Relaxed structures: Na2TaNbO6

Biaxial strain was applied to Na2TaNbO6 in the (0001) plane. Positive strain is tensile. The atoms and the rest of the lattice relaxed, so that the only stress is the imposed one.

Na2TaNbO6 (R3), -3% biaxial strain in the (0001) plane, relaxed in PBE:
{"group": "R3", "cell": {"a": 5.377, "c": 14.155}, "sites": [["Na", "3a", 0, 0, 0.2676], ["Na", "3a", 0, 0, 0.7671], ["Nb", "3a", 0, 0, 0.5029], ["O", "9b", 0.0944, 0.3388, 0.0726], ["O", "9b", 0.0957, 0.7573, 0.5727], ["Ta", "3a", 0, 0, 0.0027]]}

Na2TaNbO6 (R3), -1.5% biaxial strain in the (0001) plane, relaxed in PBE:
{"group": "R3", "cell": {"a": 5.46, "c": 13.983}, "sites": [["Na", "3a", 0, 0, 0.2361], ["Na", "3a", 0, 0, 0.7354], ["Nb", "3a", 0, 0, 0.4967], ["O", "9b", 0.0038, 0.5696, 0.7597], ["O", "9b", 0.0041, 0.4329, 0.2598], ["Ta", "3a", 0, 0, 0.9969]]}

Na2TaNbO6 (R3), +1.5% biaxial strain in the (0001) plane, relaxed in PBE:
{"group": "R3", "cell": {"a": 5.627, "c": 13.711}, "sites": [["Na", "3a", 0, 0, 0.261], ["Na", "3a", 0, 0, 0.76], ["Nb", "3a", 0, 0, 0.5043], ["O", "9b", 0.1136, 0.3347, 0.0745], ["O", "9b", 0.1148, 0.7802, 0.5745], ["Ta", "3a", 0, 0, 0.004]]}

Na2TaNbO6 (R3), +3% biaxial strain in the (0001) plane, relaxed in PBE:
{"group": "R3", "cell": {"a": 5.71, "c": 13.608}, "sites": [["Na", "3a", 0, 0, 0.2604], ["Na", "3a", 0, 0, 0.7592], ["Nb", "3a", 0, 0, 0.5048], ["O", "9b", 0.1239, 0.3334, 0.0746], ["O", "9b", 0.1251, 0.7917, 0.5746], ["Ta", "3a", 0, 0, 0.0045]]}

Na2TaNbO6 (R3), +3% biaxial strain in the (0001) plane, other dimensions held, relaxed in PBE:
{"group": "R3", "cell": {"a": 5.71, "c": 13.836}, "sites": [["Na", "3a", 0, 0, 0.2634], ["Na", "3a", 0, 0, 0.7619], ["Nb", "3a", 0, 0, 0.5053], ["O", "9b", 0, 0.4609, 0.7401], ["O", "9b", 0.0001, 0.5378, 0.2402], ["Ta", "3a", 0, 0, 0.0049]]}
